Crystal record: ScPd5As (P4/mmm)

The starting structure is a calculated one from the Alexandria database (agm002354430).

Structure relaxed by r2SCAN in our DFT code. Relaxed separately: the hybrid HSE06 (our DFT code), PBEsol (our DFT code) and the machine-learned potential MACE-MPA-0.

Computing times, on virtual CPUs of a shared AMD EPYC server
Method | k-points | One run
r2SCAN (our DFT code) | 9×9×5 | 58 s on 1 CPU
r2SCAN (VASP) | 9×9×5 | not given
PBEsol (our DFT code) | 9×9×5 | 27 s on 1 CPU
r2SCAN+rVV10 (our DFT code) | 9×9×5 | 30 s on 1 CPU
SCAN+rVV10 (VASP) | 9×9×5 | not given
HSE06 (our DFT code) | 7×7×4 | 52 s on 4 CPUs
MACE-MPA-0 | n/a | under 1 s on 1 CPU
One run is the wall time to compute the 7-atom cell from scratch, at fixed geometry with those k-points, plus any analysis of its bands, orbitals and charges, which differs between methods.

HSE06 tends to make a metal's bands too wide and its moments too large, so a GGA is often nearer to measurement. The density of states is a broadened average over interpolated bands, and can be 20% or more from the value at the Fermi level itself.

Tetragonal, P4/mmm (No. 123), with a = 4.009 Å, c = 6.975 Å
Sc 1a (0, 0, 0)
As 1d (1/2, 1/2, 1/2)
Pd 1c (1/2, 1/2, 0), 4i (0, 1/2, 0.284)

Property | Method and value
Formation energy (eV/atom) | r2SCAN gives −0.747, HSE06 gives −0.916, PBEsol gives −0.727, MACE-MPA-0 gives −0.710
Volume per atom (Å³) | r2SCAN gives 16.02, HSE06 gives 15.95, PBEsol gives 15.65, MACE-MPA-0 gives 16.44
Bulk modulus (GPa) | r2SCAN gives 159, HSE06 gives 158, PBEsol gives 170, MACE-MPA-0 gives 138
Density of states at E_F (states/eV per atom) | r2SCAN gives 0.23, HSE06 gives 0.19, PBEsol gives 0.23
Shear modulus (GPa) | r2SCAN gives 61, HSE06 gives 59, PBEsol gives 67, MACE-MPA-0 gives 54
Debye temperature from elasticity (K) | r2SCAN gives 332, HSE06 gives 327, PBEsol gives 347, MACE-MPA-0 gives 314
Highest phonon at Γ (cm⁻¹) | HSE06 gives 242, PBEsol gives 250, MACE-MPA-0 gives 213

It has no band gap in r2SCAN. It has none in HSE06 either.

At 0 K, PBEsol finds no imaginary vibration at the zone centre.